Monoclinic ReMo3SSe7 from first principles

This crystal was built from NbMo3SSe7 (Pm; itself made from MoSe2 by substitution) by replacing Nb by Re.

The geometry is from r2SCAN+D3(BJ) (VASP, 500 eV cutoff) under symmetry constraints. Values from rev-vdW-DF2 (VASP) follow a separate relaxation.

Computing times, on virtual CPUs of a shared AMD EPYC server
Method | k-points | One run
r2SCAN+D3(BJ) (VASP) | 5×9×2 | not given
r2SCAN+D3(BJ) (GPAW) | 5×9×2 | 2.9 min on 8 CPUs
rev-vdW-DF2 (VASP) | 5×9×2 | not given
r2SCAN+rVV10 (VASP) | 5×9×2 | not given
TM (VASP) | 5×9×2 | not given
One run is the wall time to compute the 12-atom cell from scratch, at fixed geometry with those k-points, plus any analysis of its bands, orbitals and charges, which differs between methods.

The formation energy's elemental references include the S8 molecule. The density of states is a broadened average over interpolated bands, and can be 20% or more from the value at the Fermi level itself.

The crystal is monoclinic (Pm). Its primitive cell in extended XYZ format, in Å:
12
Lattice="5.6964 0 -0.0158 0 3.264 0 -0.0356 0 12.9561" pbc="T T T"
S 1.854 0 8.161
Se 1.862 0 11.355
Se 0.969 1.632 5.005
Se 0.954 1.632 1.504
Se 4.711 1.632 11.316
Se 3.799 0 4.825
Se 4.702 1.632 7.99
Se 3.793 0 1.664
Re 4.899 1.632 3.244
Mo 0.924 1.632 9.669
Mo 1.763 0 3.25
Mo 3.736 0 9.659

Formation energy (eV/atom): r2SCAN+D3(BJ) gives −0.642, rev-vdW-DF2 gives −0.586
Volume per atom (Å³): r2SCAN+D3(BJ) gives 20.07, rev-vdW-DF2 gives 20.08
Density of states within 0.4 eV of E_F (states/eV per atom): r2SCAN+D3(BJ) gives 0.23, rev-vdW-DF2 gives 0.23

It has no band gap in r2SCAN+D3(BJ), and the states at the Fermi level are mainly Re d and Mo d. The tight-binding model GFN1-xTB has no result, as it relaxes the crystal to another structure.